Relaxed structures: BaYB12

One point defect at a time was put into BaYB12: B vacancy; Y vacancy; Y interstitial. The perfect cell has 56 atoms. Its lattice was held, and the atoms relaxed.

BaYB12 (Fm-3m), relaxed in r2SCAN+D3(BJ):
{"group": "Fm-3m", "cell": {"a": 8.318}, "sites": [["B", "48g", 0.1007, 0.25, 0.25], ["Ba", "4a", 0, 0, 0], ["Y", "4b", 0, 0, 0.5]]}

A neutral B vacancy in BaYB12 (Fm-3m), 56-atom cell, relaxed in r2SCAN:
{"group": "Cmm2", "cell": {"a": 11.804, "b": 11.804, "c": 8.347}, "sites": [["B", "2a", 0, 0, 0.1032], ["B", "2a", 0, 0, 0.3961], ["B", "2a", 0, 0, 0.5998], ["B", "2b", 0, 0.5, 0.1003], ["B", "2b", 0, 0.5, 0.3974], ["B", "2b", 0, 0.5, 0.5996], ["B", "2b", 0, 0.5, 0.8985], ["B", "4c", 0.25, 0.25, 0.101], ["B", "4c", 0.25, 0.25, 0.3982], ["B", "4c", 0.25, 0.25, 0.6005], ["B", "4c", 0.25, 0.25, 0.8987], ["B", "8f", 0.0743, 0.4256, 0.7494], ["B", "8f", 0.0743, 0.4258, 0.2489], ["B", "8f", 0.0749, 0.0749, 0.2489], ["B", "8f", 0.0753, 0.0736, 0.7465], ["B", "8f", 0.175, 0.3241, 0.7495], ["B", "8f", 0.1753, 0.1746, 0.7493], ["B", "8f", 0.1754, 0.3248, 0.2491], ["B", "8f", 0.1758, 0.1758, 0.2502], ["Ba", "4d", 0.2488, 0.5, 0.5], ["Ba", "4e", 0, 0.249, 0.0013], ["Y", "4d", 0.237, 0, 0.9886], ["Y", "4e", 0, 0.2309, 0.531]]}

A neutral B vacancy in BaYB12 (Fm-3m), 56-atom cell, relaxed in PBEsol:
{"group": "Cmm2", "cell": {"a": 11.748, "b": 11.748, "c": 8.307}, "sites": [["B", "2a", 0, 0, 0.1003], ["B", "2a", 0, 0, 0.3945], ["B", "2a", 0, 0, 0.6003], ["B", "2b", 0, 0.5, 0.1], ["B", "2b", 0, 0.5, 0.3976], ["B", "2b", 0, 0.5, 0.5992], ["B", "2b", 0, 0.5, 0.8988], ["B", "4c", 0.25, 0.25, 0.1007], ["B", "4c", 0.25, 0.25, 0.3985], ["B", "4c", 0.25, 0.25, 0.6004], ["B", "4c", 0.25, 0.25, 0.8994], ["B", "8f", 0.0744, 0.4254, 0.7494], ["B", "8f", 0.0745, 0.4256, 0.2488], ["B", "8f", 0.0754, 0.075, 0.2467], ["B", "8f", 0.0756, 0.0738, 0.7477], ["B", "8f", 0.1748, 0.3242, 0.7499], ["B", "8f", 0.1753, 0.1744, 0.75], ["B", "8f", 0.1753, 0.3249, 0.249], ["B", "8f", 0.1757, 0.1757, 0.2498], ["Ba", "4d", 0.2492, 0.5, 0.4998], ["Ba", "4e", 0, 0.2497, 0.0019], ["Y", "4d", 0.2441, 0, 0.9869], ["Y", "4e", 0, 0.2321, 0.5347]]}

A neutral B vacancy in BaYB12 (Fm-3m), 56-atom cell, relaxed in r2SCAN+D3(BJ):
{"group": "Cmm2", "cell": {"a": 11.763, "b": 11.763, "c": 8.318}, "sites": [["B", "2a", 0, 0, 0.1021], ["B", "2a", 0, 0, 0.3959], ["B", "2a", 0, 0, 0.5997], ["B", "2b", 0, 0.5, 0.1003], ["B", "2b", 0, 0.5, 0.3976], ["B", "2b", 0, 0.5, 0.5996], ["B", "2b", 0, 0.5, 0.8987], ["B", "4c", 0.25, 0.25, 0.1009], ["B", "4c", 0.25, 0.25, 0.3984], ["B", "4c", 0.25, 0.25, 0.6006], ["B", "4c", 0.25, 0.25, 0.8989], ["B", "8f", 0.0744, 0.4255, 0.7495], ["B", "8f", 0.0744, 0.4257, 0.249], ["B", "8f", 0.075, 0.0749, 0.2485], ["B", "8f", 0.0753, 0.0737, 0.7467], ["B", "8f", 0.175, 0.3242, 0.7496], ["B", "8f", 0.1753, 0.1745, 0.7495], ["B", "8f", 0.1754, 0.3249, 0.2492], ["B", "8f", 0.1758, 0.1758, 0.2502], ["Ba", "4d", 0.249, 0.5, 0.5001], ["Ba", "4e", 0, 0.249, 0.0012], ["Y", "4d", 0.2381, 0, 0.9888], ["Y", "4e", 0, 0.2319, 0.5299]]}

A neutral Y vacancy in BaYB12 (Fm-3m), 56-atom cell, relaxed in r2SCAN:
{"group": "Pm-3m", "cell": {"a": 8.347}, "sites": [["B", "24m", 0.1009, 0.2489, 0.2489], ["B", "24m", 0.2497, 0.2497, 0.3982], ["Ba", "1a", 0, 0, 0], ["Ba", "3c", 0, 0.5, 0.5], ["Y", "3d", 0, 0, 0.5]]}

A neutral Y vacancy in BaYB12 (Fm-3m), 56-atom cell, relaxed in PBEsol:
{"group": "Pm-3m", "cell": {"a": 8.307}, "sites": [["B", "24m", 0.1006, 0.2488, 0.2488], ["B", "24m", 0.2495, 0.2495, 0.3985], ["Ba", "1a", 0, 0, 0], ["Ba", "3c", 0, 0.5, 0.5], ["Y", "3d", 0, 0, 0.5]]}

A neutral Y vacancy in BaYB12 (Fm-3m), 56-atom cell, relaxed in r2SCAN+D3(BJ):
{"group": "Pm-3m", "cell": {"a": 8.318}, "sites": [["B", "24m", 0.1008, 0.2489, 0.2489], ["B", "24m", 0.2498, 0.2498, 0.3983], ["Ba", "1a", 0, 0, 0], ["Ba", "3c", 0, 0.5, 0.5], ["Y", "3d", 0, 0, 0.5]]}

A neutral Y interstitial in BaYB12 (Fm-3m), 56-atom cell, relaxed in r2SCAN:
{"group": "P4/mmm", "cell": {"a": 8.347, "c": 8.347}, "sites": [["B", "8r", 0.2418, 0.2418, 0.4014], ["B", "8r", 0.2565, 0.2565, 0.1021], ["B", "16u", 0.0998, 0.2466, 0.2461], ["B", "16u", 0.2437, 0.3974, 0.2621], ["Ba", "1b", 0, 0, 0.5], ["Ba", "1d", 0.5, 0.5, 0.5], ["Ba", "2f", 0, 0.5, 0], ["Y", "1a", 0, 0, 0], ["Y", "2e", 0, 0.5, 0.5], ["Y", "2h", 0.5, 0.5, 0.1435]]}

A neutral Y interstitial in BaYB12 (Fm-3m), 56-atom cell, relaxed in PBEsol:
{"group": "P4/mmm", "cell": {"a": 8.307, "c": 8.307}, "sites": [["B", "8r", 0.2409, 0.2409, 0.4015], ["B", "8r", 0.2575, 0.2575, 0.102], ["B", "16u", 0.0997, 0.2468, 0.2451], ["B", "16u", 0.2439, 0.3977, 0.263], ["Ba", "1b", 0, 0, 0.5], ["Ba", "1d", 0.5, 0.5, 0.5], ["Ba", "2f", 0, 0.5, 0], ["Y", "1a", 0, 0, 0], ["Y", "2e", 0, 0.5, 0.5], ["Y", "2h", 0.5, 0.5, 0.1442]]}

A neutral Y interstitial in BaYB12 (Fm-3m), 56-atom cell, relaxed in r2SCAN+D3(BJ):
{"group": "P4/mmm", "cell": {"a": 8.318, "c": 8.318}, "sites": [["B", "8r", 0.2416, 0.2416, 0.4015], ["B", "8r", 0.2567, 0.2567, 0.1021], ["B", "16u", 0.0997, 0.2466, 0.2459], ["B", "16u", 0.2436, 0.3975, 0.2623], ["Ba", "1b", 0, 0, 0.5], ["Ba", "1d", 0.5, 0.5, 0.5], ["Ba", "2f", 0, 0.5, 0], ["Y", "1a", 0, 0, 0], ["Y", "2e", 0, 0.5, 0.5], ["Y", "2h", 0.5, 0.5, 0.1435]]}
